Relaxed structures: YCo2Ge2

In YCo2Ge2, every Ge atom was replaced by Si or Pb. Each began in the structure of YCo2Ge2, and the atoms and the lattice relaxed within its symmetry.

YCo2Pb2 (I4/mmm), spin-polarized, unstable to distortion according to a learned potential, relaxed in PBEsol (our DFT code):
{"group": "I4/mmm", "cell": {"a": 4.335, "c": 10.822}, "sites": [["Co", "4d", 0, 0.5, 0.25], ["Pb", "4e", 0, 0, 0.3665], ["Y", "2a", 0, 0, 0]]}

YCo2Pb2 (I4/mmm), spin-polarized, unstable to distortion according to a learned potential, relaxed in PBE (VASP):
{"group": "I4/mmm", "cell": {"a": 4.439, "c": 10.79}, "sites": [["Co", "4d", 0, 0.5, 0.25], ["Pb", "4e", 0, 0, 0.3634], ["Y", "2a", 0, 0, 0]]}

YCo2Si2 (I4/mmm), held on the lattice of YCo2Ge2, relaxed in PBEsol (our DFT code):
{"group": "I4/mmm", "cell": {"a": 3.902, "c": 10.015}, "sites": [["Co", "4d", 0, 0.5, 0.25], ["Si", "4e", 0, 0, 0.3686], ["Y", "2a", 0, 0, 0]]}

YCo2Si2 (I4/mmm), held on the lattice of YCo2Ge2, relaxed in PBE (VASP):
{"group": "I4/mmm", "cell": {"a": 3.959, "c": 10.161}, "sites": [["Co", "4d", 0, 0.5, 0.25], ["Si", "4e", 0, 0, 0.3683], ["Y", "2a", 0, 0, 0]]}
